Relaxed structures: Np2Ni2In

A uniaxial stress strained Np2Ni2In along [110]. Positive strain is tensile. Indices refer to the conventional cell of the ordered crystal (P4/mbm). The atoms and the rest of the lattice relaxed, so that the only stress is the imposed one.

Np2Ni2In (P4/mbm), +1.2% uniaxial strain along [110], spin-polarized, not the ground state, relaxed in PBEsol:
{"group": "Cmmm", "cell": {"a": 9.938, "b": 10.051, "c": 3.693}, "sites": [["In", "4e", 0.25, 0.25, 0], ["Ni", "4g", 0.1351, 0.5, 0], ["Ni", "4i", 0, 0.1352, 0], ["Np", "4h", 0.1591, 0, 0.5], ["Np", "4j", 0, 0.3407, 0.5]]}

Np2Ni2In (P4/mbm), +3.6% uniaxial strain along [110], other dimensions held, spin-polarized, not the ground state, relaxed in PBEsol:
{"group": "Cmmm", "cell": {"a": 9.932, "b": 10.29, "c": 3.726}, "sites": [["In", "4e", 0.25, 0.25, 0], ["Ni", "4g", 0.1325, 0.5, 0], ["Ni", "4i", 0, 0.1322, 0], ["Np", "4h", 0.1615, 0, 0.5], ["Np", "4j", 0, 0.3383, 0.5]]}
